Relaxed structures: InAl3AsSb3

Biaxial strain was applied to InAl3AsSb3 in the (001) plane. Positive strain is tensile. Indices refer to the conventional cell of the ordered crystal (Cm). The atoms and the rest of the lattice relaxed, so that the only stress is the imposed one.

InAl3AsSb3 (Cm), relaxed in r2SCAN+D4:
{"group": "Cm", "cell": {"a": 14.327, "b": 4.33, "c": 7.504, "beta": 100.04}, "sites": [["Al", "2a", 0.0113, 0, 0.0015], ["Al", "2a", 0.2427, 0.5, 0.2298], ["Al", "2a", 0.2485, 0, 0.7687], ["As", "2a", 0.1866, 0, 0.063], ["In", "2a", 0.4971, 0, 0.5009], ["Sb", "2a", 0.1958, 0.5, 0.565], ["Sb", "2a", 0.4302, 0.5, 0.2894], ["Sb", "2a", 0.4377, 0, 0.8317]]}

InAl3AsSb3 (Cm), +1% biaxial strain in the (001) plane, relaxed in HSE06:
{"group": "Cm", "cell": {"a": 14.51, "b": 4.383, "c": 7.48, "beta": 100.49}, "sites": [["Al", "2a", 0.251, 0.5, 0.2316], ["Al", "2a", 0.2568, 0, 0.7698], ["Al", "2a", 0.4889, 0.5, 0.9988], ["As", "2a", 0.3137, 0.5, 0.937], ["In", "2a", 0.0026, 0.5, 0.5001], ["Sb", "2a", 0.0623, 0.5, 0.1684], ["Sb", "2a", 0.0699, 0, 0.7101], ["Sb", "2a", 0.3049, 0, 0.4343]]}

InAl3AsSb3 (Cm), +1% biaxial strain in the (001) plane, relaxed in PBEsol:
{"group": "Cm", "cell": {"a": 14.47, "b": 4.379, "c": 7.446, "beta": 100.63}, "sites": [["Al", "2a", 0.2512, 0.5, 0.2312], ["Al", "2a", 0.257, 0, 0.7701], ["Al", "2a", 0.4884, 0.5, 0.9994], ["As", "2a", 0.3133, 0.5, 0.9361], ["In", "2a", 0.0028, 0.5, 0.5002], ["Sb", "2a", 0.0624, 0.5, 0.168], ["Sb", "2a", 0.0699, 0, 0.7108], ["Sb", "2a", 0.3049, 0, 0.4343]]}

InAl3AsSb3 (Cm), +1% biaxial strain in the (001) plane, relaxed in r2SCAN:
{"group": "Cm", "cell": {"a": 14.521, "b": 4.39, "c": 7.482, "beta": 100.54}, "sites": [["Al", "2a", 0.251, 0.5, 0.2312], ["Al", "2a", 0.2569, 0, 0.7701], ["Al", "2a", 0.4887, 0.5, 0.9988], ["As", "2a", 0.3137, 0.5, 0.9369], ["In", "2a", 0.0027, 0.5, 0.5001], ["Sb", "2a", 0.0622, 0.5, 0.168], ["Sb", "2a", 0.07, 0, 0.7105], ["Sb", "2a", 0.3047, 0, 0.4343]]}

InAl3AsSb3 (Cm), +1% biaxial strain in the (001) plane, relaxed in r2SCAN+D4:
{"group": "Cm", "cell": {"a": 14.47, "b": 4.374, "c": 7.455, "beta": 100.56}, "sites": [["Al", "2a", 0.2511, 0.5, 0.2311], ["Al", "2a", 0.2571, 0, 0.7703], ["Al", "2a", 0.4885, 0.5, 0.9989], ["As", "2a", 0.3136, 0.5, 0.9368], ["In", "2a", 0.0026, 0.5, 0.5], ["Sb", "2a", 0.0623, 0.5, 0.1679], ["Sb", "2a", 0.0701, 0, 0.7107], ["Sb", "2a", 0.3046, 0, 0.4343]]}

InAl3AsSb3 (Cm), +2% biaxial strain in the (001) plane, relaxed in HSE06:
{"group": "Cm", "cell": {"a": 14.654, "b": 4.426, "c": 7.434, "beta": 101.0}, "sites": [["Al", "2a", 0.2506, 0.5, 0.2314], ["Al", "2a", 0.2566, 0, 0.7698], ["Al", "2a", 0.4888, 0.5, 0.9992], ["As", "2a", 0.3139, 0.5, 0.9367], ["In", "2a", 0.0024, 0.5, 0.5009], ["Sb", "2a", 0.0623, 0.5, 0.168], ["Sb", "2a", 0.0701, 0, 0.7102], ["Sb", "2a", 0.3053, 0, 0.4337]]}

InAl3AsSb3 (Cm), +2% biaxial strain in the (001) plane, relaxed in PBEsol:
{"group": "Cm", "cell": {"a": 14.613, "b": 4.422, "c": 7.395, "beta": 101.2}, "sites": [["Al", "2a", 0.2508, 0.5, 0.231], ["Al", "2a", 0.2568, 0, 0.7701], ["Al", "2a", 0.4882, 0.5, 0.9998], ["As", "2a", 0.3135, 0.5, 0.9357], ["In", "2a", 0.0026, 0.5, 0.5012], ["Sb", "2a", 0.0624, 0.5, 0.1675], ["Sb", "2a", 0.0703, 0, 0.7111], ["Sb", "2a", 0.3054, 0, 0.4336]]}

InAl3AsSb3 (Cm), +2% biaxial strain in the (001) plane, relaxed in r2SCAN:
{"group": "Cm", "cell": {"a": 14.665, "b": 4.433, "c": 7.436, "beta": 101.06}, "sites": [["Al", "2a", 0.2507, 0.5, 0.2311], ["Al", "2a", 0.2567, 0, 0.7701], ["Al", "2a", 0.4886, 0.5, 0.9992], ["As", "2a", 0.3139, 0.5, 0.9367], ["In", "2a", 0.0025, 0.5, 0.5009], ["Sb", "2a", 0.0622, 0.5, 0.1676], ["Sb", "2a", 0.0703, 0, 0.7106], ["Sb", "2a", 0.3051, 0, 0.4337]]}

InAl3AsSb3 (Cm), +2% biaxial strain in the (001) plane, relaxed in r2SCAN+D4:
{"group": "Cm", "cell": {"a": 14.614, "b": 4.417, "c": 7.408, "beta": 101.09}, "sites": [["Al", "2a", 0.2507, 0.5, 0.231], ["Al", "2a", 0.2568, 0, 0.7703], ["Al", "2a", 0.4884, 0.5, 0.9993], ["As", "2a", 0.3139, 0.5, 0.9365], ["In", "2a", 0.0024, 0.5, 0.5009], ["Sb", "2a", 0.0623, 0.5, 0.1675], ["Sb", "2a", 0.0704, 0, 0.7109], ["Sb", "2a", 0.305, 0, 0.4337]]}

InAl3AsSb3 (Cm), +3% biaxial strain in the (001) plane, relaxed in HSE06:
{"group": "Cm", "cell": {"a": 14.798, "b": 4.47, "c": 7.389, "beta": 101.51}, "sites": [["Al", "2a", 0.2503, 0.5, 0.2313], ["Al", "2a", 0.2564, 0, 0.7697], ["Al", "2a", 0.4888, 0.5, 0.9996], ["As", "2a", 0.3141, 0.5, 0.9365], ["In", "2a", 0.0022, 0.5, 0.5017], ["Sb", "2a", 0.0623, 0.5, 0.1677], ["Sb", "2a", 0.0704, 0, 0.7103], ["Sb", "2a", 0.3056, 0, 0.4332]]}

InAl3AsSb3 (Cm), +3% biaxial strain in the (001) plane, relaxed in PBEsol:
{"group": "Cm", "cell": {"a": 14.757, "b": 4.466, "c": 7.345, "beta": 101.8}, "sites": [["Al", "2a", 0.2505, 0.5, 0.2307], ["Al", "2a", 0.2566, 0, 0.7702], ["Al", "2a", 0.4881, 0.5, 0.0002], ["As", "2a", 0.3137, 0.5, 0.9354], ["In", "2a", 0.0025, 0.5, 0.502], ["Sb", "2a", 0.0623, 0.5, 0.167], ["Sb", "2a", 0.0706, 0, 0.7115], ["Sb", "2a", 0.3057, 0, 0.4329]]}

InAl3AsSb3 (Cm), +3% biaxial strain in the (001) plane, relaxed in r2SCAN:
{"group": "Cm", "cell": {"a": 14.809, "b": 4.477, "c": 7.391, "beta": 101.59}, "sites": [["Al", "2a", 0.2504, 0.5, 0.231], ["Al", "2a", 0.2565, 0, 0.7701], ["Al", "2a", 0.4885, 0.5, 0.9996], ["As", "2a", 0.3141, 0.5, 0.9365], ["In", "2a", 0.0023, 0.5, 0.5017], ["Sb", "2a", 0.0622, 0.5, 0.1672], ["Sb", "2a", 0.0705, 0, 0.7108], ["Sb", "2a", 0.3055, 0, 0.4331]]}

InAl3AsSb3 (Cm), +3% biaxial strain in the (001) plane, relaxed in r2SCAN+D4:
{"group": "Cm", "cell": {"a": 14.757, "b": 4.46, "c": 7.362, "beta": 101.64}, "sites": [["Al", "2a", 0.2504, 0.5, 0.2308], ["Al", "2a", 0.2566, 0, 0.7702], ["Al", "2a", 0.4883, 0.5, 0.9996], ["As", "2a", 0.3141, 0.5, 0.9363], ["In", "2a", 0.0022, 0.5, 0.5017], ["Sb", "2a", 0.0622, 0.5, 0.1671], ["Sb", "2a", 0.0707, 0, 0.7111], ["Sb", "2a", 0.3054, 0, 0.4331]]}

InAl3AsSb3 (Cm), +3% biaxial strain in the (001) plane, other dimensions held, relaxed in HSE06:
{"group": "Cm", "cell": {"a": 14.798, "b": 4.47, "c": 7.534, "beta": 100.3}, "sites": [["Al", "2a", 0.2505, 0.5, 0.232], ["Al", "2a", 0.2563, 0, 0.7694], ["Al", "2a", 0.4892, 0.5, 0.9992], ["As", "2a", 0.3141, 0.5, 0.9373], ["In", "2a", 0.0024, 0.5, 0.5012], ["Sb", "2a", 0.0621, 0.5, 0.1682], ["Sb", "2a", 0.0697, 0, 0.709], ["Sb", "2a", 0.3055, 0, 0.4336]]}

InAl3AsSb3 (Cm), +3% biaxial strain in the (001) plane, other dimensions held, relaxed in PBEsol:
{"group": "Cm", "cell": {"a": 14.756, "b": 4.466, "c": 7.505, "beta": 100.39}, "sites": [["Al", "2a", 0.2507, 0.5, 0.2318], ["Al", "2a", 0.2565, 0, 0.77], ["Al", "2a", 0.4887, 0.5, 0.9997], ["As", "2a", 0.3138, 0.5, 0.9366], ["In", "2a", 0.0027, 0.5, 0.5013], ["Sb", "2a", 0.0622, 0.5, 0.1676], ["Sb", "2a", 0.0698, 0, 0.7095], ["Sb", "2a", 0.3056, 0, 0.4336]]}

InAl3AsSb3 (Cm), +3% biaxial strain in the (001) plane, other dimensions held, relaxed in r2SCAN:
{"group": "Cm", "cell": {"a": 14.808, "b": 4.477, "c": 7.537, "beta": 100.34}, "sites": [["Al", "2a", 0.2506, 0.5, 0.2317], ["Al", "2a", 0.2564, 0, 0.7698], ["Al", "2a", 0.4889, 0.5, 0.9993], ["As", "2a", 0.3142, 0.5, 0.9373], ["In", "2a", 0.0025, 0.5, 0.5012], ["Sb", "2a", 0.0621, 0.5, 0.1678], ["Sb", "2a", 0.0699, 0, 0.7094], ["Sb", "2a", 0.3054, 0, 0.4335]]}

InAl3AsSb3 (Cm), +3% biaxial strain in the (001) plane, other dimensions held, relaxed in r2SCAN+D4:
{"group": "Cm", "cell": {"a": 14.757, "b": 4.46, "c": 7.511, "beta": 100.33}, "sites": [["Al", "2a", 0.2506, 0.5, 0.2316], ["Al", "2a", 0.2565, 0, 0.77], ["Al", "2a", 0.4888, 0.5, 0.9993], ["As", "2a", 0.3141, 0.5, 0.9371], ["In", "2a", 0.0025, 0.5, 0.5012], ["Sb", "2a", 0.0621, 0.5, 0.1677], ["Sb", "2a", 0.07, 0, 0.7096], ["Sb", "2a", 0.3053, 0, 0.4335]]}
